Mn3Cu7Sb3 (P63/m)

The starting structure is that of Cu10Sb3 (P63/m), with the Cu on one of its sites replaced by Mn.

VASP relaxed the atoms and the lattice in PBE, with PBE PAW potentials (Mn_pv, Cu, Sb), a 520 eV cutoff, Gaussian smearing of 0.1 eV and 3×3×6 k-points along the computed cell's own vectors. The spins are collinear and spin–orbit coupling is left out, so no moment has an orbital part. An atom's moment is the part within a sphere round it, so the atoms' moments needn't add up to the cell's. In a test, such moments on V to Ni lay typically 0.2 to 0.4 μB from measured ordered moments. In a test, a search of spin orders like the one below ended with antiparallel spins for three in four known antiferromagnets, and with parallel ones for seven in eight ferromagnets.

Computing times, on virtual CPUs of a shared Intel Xeon server
Method | k-points | Work | Runs | Total CPU time
PBE (VASP) | 3×3×6 | 1 cell of 26 atoms, relaxed | 8 | 8.3 h
A total includes any relaxation, mostly from another method's geometry, and further runs for band edges, spin states, other properties or references, whose cells and meshes can differ.

The PBE formation energy is against the pure elements, each relaxed by the same method, and has no fitted corrections. In a test on known compounds, such values lay typically 0.05 eV per atom from measured enthalpies, and over 0.18 in one case of ten.

The crystal is hexagonal (P63/m). Its 26-atom cell in extended XYZ format, in Å:
26
Lattice="10.2952 0 0 -5.1476 8.9159 0 0 0 4.2712" pbc="T T T"
Mn -0.77 8.763 3.203
Mn -2.056 3.868 3.203
Mn 2.826 5.201 3.203
Mn 5.918 0.153 1.068
Mn 7.204 5.048 1.068
Mn 2.321 3.715 1.068
Cu 5.148 2.972 1.068
Cu 0 5.944 3.203
Cu 1.44 0.317 3.203
Cu 9.301 1.089 3.203
Cu 4.702 7.51 3.203
Cu 3.707 8.599 1.068
Cu -4.153 7.827 1.068
Cu 0.446 1.406 1.068
Cu 3.679 2.721 3.203
Cu 6.099 1.825 3.203
Cu 5.665 4.369 3.203
Cu 1.469 6.194 1.068
Cu -0.951 7.091 1.068
Cu -0.517 4.547 1.068
Sb -2.666 6.703 3.203
Sb 0.676 3.255 3.203
Sb 1.99 7.874 3.203
Sb 7.814 2.213 1.068
Sb 4.471 5.661 1.068
Sb 3.157 1.042 1.068

Spin moments in μB, in the same order of atoms:
PBE: 3.18 3.18 3.18 −3.18 −3.18 −3.18 0.00 0.00 0.00 0.00 0.00 0.00 0.00 0.00 0.00 0.00 0.00 0.00 0.00 0.00 0.00 0.00 0.00 0.00 0.00 0.00

Property | Method and value
Net spin moment of the 26-atom cell | PBE gives 0.00 μB
Formation energy | PBE gives 0.111 eV/atom
Volume | PBE gives 15.08 Å³ per atom

In PBE the state given has antiparallel spins that cancel, and no gap or one of under 0.1 eV. Its spins started with sizes of 4 μB on Mn. The crystal was first relaxed from a start with parallel spins, and two other patterns of signs were then tried at that geometry. The lower lay 57 meV per atom of Mn below the first state, so it was relaxed in its turn and is the one given. The first had parallel spins, with a net moment of 17.87 μB for this cell. An order that wasn't tried may lie lower. The relaxation kept the symmetry of the atoms and their starting spins. Any distortions of under 0.02 Å were then averaged out.

As the formation energy is positive, the crystal is unstable against its elements in this method.